Relaxed structures from a DFT study of GaAs (F-43m) with Si on 6.25% of the As sites (1.4×10²¹ cm⁻³); periodic array of neutral dopants, at the undoped r2SCAN lattice

They can include metastable forms, forms that only their symmetry keeps from distorting, and reference structures, such as a clean host or a free molecule. Many lattices were held, and may come from another functional.

A doped cell (Ga16SiAs15), relaxed in r2SCAN on the undoped crystal's lattice:
{"group": "I-43m", "cell": {"a": 11.336}, "sites": [["As", "6b", 0, 0, 0.5], ["As", "24g", 0.0009, 0.2498, 0.7502], ["Ga", "8c", 0.1216, 0.1216, 0.8784], ["Ga", "24g", 0.125, 0.125, 0.3744], ["Si", "2a", 0, 0, 0]]}
